Relaxed structures: Np2Se5

Films of Np2Se5 with (001) faces were cut to different thicknesses. Each has the bulk's composition, and bare surfaces. The in-plane lattice was held at the bulk's, and all atoms relaxed.

The (001) surface of Np2Se5 (P42/nmc), 5.2 Å film, spin-polarized, relaxed in PBEsol:
7
Lattice="5.3962 0 0 0 5.3962 0 0 0 16.0517" pbc="T T F"
Se 0 1.292 6.37
Se 0 4.105 6.37
Np 2.698 0 7.174
Se 2.698 2.698 8.026
Np 0 2.698 8.878
Se 1.292 0 9.682
Se 4.105 0 9.682

The (001) surface of Np2Se5 (P42/nmc), 10.3 Å film, spin-polarized, relaxed in PBEsol:
14
Lattice="5.3962 0 0 0 5.3962 0 0 0 21.2091" pbc="T T F"
Se 0 1.288 6.413
Se 0 4.108 6.413
Np 2.698 0 7.141
Se 2.698 2.698 7.992
Np 0 2.698 9.016
Se 1.308 0 9.589
Se 4.089 0 9.589
Se 1.39 2.698 11.62
Se 4.006 2.698 11.62
Np 2.698 0 12.194
Se 0 0 13.217
Np 0 2.698 14.068
Se 2.698 1.41 14.796
Se 2.698 3.986 14.796

The (001) surface of Np2Se5 (P42/nmc), 15.5 Å film, spin-polarized, relaxed in PBEsol:
21
Lattice="5.3962 0 0 0 5.3962 0 0 0 26.3665" pbc="T T F"
Se 0 1.29 6.417
Se 0 4.106 6.417
Np 2.698 0 7.132
Se 2.698 2.698 7.991
Np 0 2.698 9.028
Se 1.307 0 9.58
Se 4.089 0 9.58
Se 1.389 2.698 11.645
Se 4.008 2.698 11.645
Np 2.698 0 12.177
Se 0 0 13.183
Np 0 2.698 14.19
Se 2.698 1.389 14.722
Se 2.698 4.008 14.722
Se 0 1.307 16.786
Se 0 4.089 16.786
Np 2.698 0 17.338
Se 2.698 2.698 18.376
Np 0 2.698 19.234
Se 1.29 0 19.95
Se 4.106 0 19.95
